Relaxed structures: AlGa3O6

In AlGa3O6, every Ga atom was replaced by Sc, V, In or Lu. Each began in the structure of AlGa3O6, and the atoms and the lattice relaxed within its symmetry.

Sc3AlO6 (Pm), held on the lattice of AlGa3O6, relaxed in PBEsol (VASP):
{"group": "Pm", "cell": {"a": 5.427, "b": 3.116, "c": 6.204, "beta": 106.88}, "sites": [["Al", "1a", 0.778, 0, 0.4159], ["O", "1a", 0.0566, 0, 0.966], ["O", "1a", 0.1091, 0, 0.5292], ["O", "1a", 0.4292, 0, 0.3107], ["O", "1b", 0.4489, 0.5, 0.8166], ["O", "1b", 0.7268, 0.5, 0.5729], ["O", "1b", 0.7598, 0.5, 0.1927], ["Sc", "1a", 0.4207, 0, 0.9994], ["Sc", "1b", 0.312, 0.5, 0.4782], ["Sc", "1b", 0.853, 0.5, 0.9005]]}
